Crystal record: Zn2Hg2S3Te (R3m)

Zn2Hg2S3Te was derived from Pb2Cd2S3Te (R3m; itself made from CdS by substitution) by replacing Cd by Hg, then replacing Pb by Zn.

Structure relaxed by r2SCAN in the program VASP. Also run on that structure: the hybrid HSE06 (VASP). Relaxed separately: PBEsol (VASP) and the machine-learned potential PET-MAD-S 1.6.

Computing times, on virtual CPUs of a shared Intel Xeon server
Method | k-points | One run
r2SCAN (VASP) | 8×8×8 | 3.2 min on 8 CPUs
PBEsol (VASP) | 8×8×8 | 2.4 min on 2 CPUs
r2SCAN-L (VASP) | 8×8×8 | 3.1 min on 4 CPUs
HSE06 (VASP) | 4×4×4 | 5.5 min on 16 CPUs
PET-MAD-S 1.6 | n/a | under 1 s on 1 CPU
One run is the wall time to compute the 8-atom cell from scratch, at fixed geometry with those k-points, plus any analysis of its bands, orbitals and charges, which differs between methods.

Spin-orbit coupling is left out of the properties listed below, though the crystal holds Hg and Te. The formation energy's elemental references include the S8 molecule.

Property | Method and value
Band gap (eV) | r2SCAN gives 0.02, HSE06 gives 0.53, PBEsol gives 0.00
Formation energy (eV/atom) | r2SCAN gives −0.440, PBEsol gives −0.350, PET-MAD-S 1.6 gives −0.476
Volume per atom (Å³) | r2SCAN gives 25.04, PBEsol gives 24.51, PET-MAD-S 1.6 gives 24.99
Bulk modulus (GPa) | PET-MAD-S 1.6 gives 56

The r2SCAN gap is so narrow that the bands may be crossed or inverted.

At 0 K, PET-MAD-S 1.6 finds no imaginary vibration in a supercell of 32 atoms.

data_Zn2Hg2S3Te
_symmetry_space_group_name_H-M 'R3m'
_symmetry_Int_Tables_number 160
_cell_length_a 4.133
_cell_length_b 4.133
_cell_length_c 40.638
_cell_angle_alpha 90
_cell_angle_beta 90
_cell_angle_gamma 120
loop_
_atom_site_label
_atom_site_fract_x
_atom_site_fract_y
_atom_site_fract_z
S1 0 0 0.0649
S2 0 0 0.5599
S3 0 0 0.312
Hg1 0 0 0.0018
Hg2 0 0 0.2493
Te1 0 0 0.812
Zn1 0 0 0.747
Zn2 0 0 0.5032

Hg has 4 S at 2.55 to 2.56 Å.